Relaxed structures: BiSbSeTe2

In a sheet of BiSbSeTe2, every Bi atom was replaced by Sc, Ga or As. Each began in the structure of BiSbSeTe2, and the atoms and the in-plane lattice relaxed within its symmetry.

A sheet of BiSbSeTe2, relaxed in PBE (VASP):
5
Lattice="4.293 0 0 -2.1465 3.7179 0 0 0 20.3152" pbc="T T F"
Te 2.147 1.239 6.471
Sb 0 2.479 8.189
Te 0 0 10.194
Bi 2.147 1.239 12.331
Se 0 2.479 13.83

A sheet of ScSbSeTe2, relaxed in PBE (VASP):
5
Lattice="4.1642 0 0 -2.0821 3.6063 0 0 0 20.0148" pbc="T T F"
Te 2.082 1.202 6.399
Sb 0 2.404 8.14
Te 0 0 10.237
Sc 2.082 1.202 12.167
Se 0 2.404 13.319

A sheet of GaSbSeTe2, unstable to distortion according to a learned potential, relaxed in PBE (VASP):
5
Lattice="4.0589 0 0 -2.0294 3.5151 0 0 0 19.8643" pbc="T T F"
Te 2.029 1.172 6.263
Sb 0 2.343 8.093
Te 0 0 10.141
Ga 2.029 1.172 12.117
Se 0 2.343 13.265

A sheet of AsSbSeTe2, unstable to distortion according to a learned potential, relaxed in PBE (VASP):
5
Lattice="4.1034 0 0 -2.0517 3.5536 0 0 0 19.8161" pbc="T T F"
Te 2.052 1.185 6.238
Sb 0 2.369 8.056
Te 0 0 10.152
As 2.052 1.185 12.007
Se 0 2.369 13.306
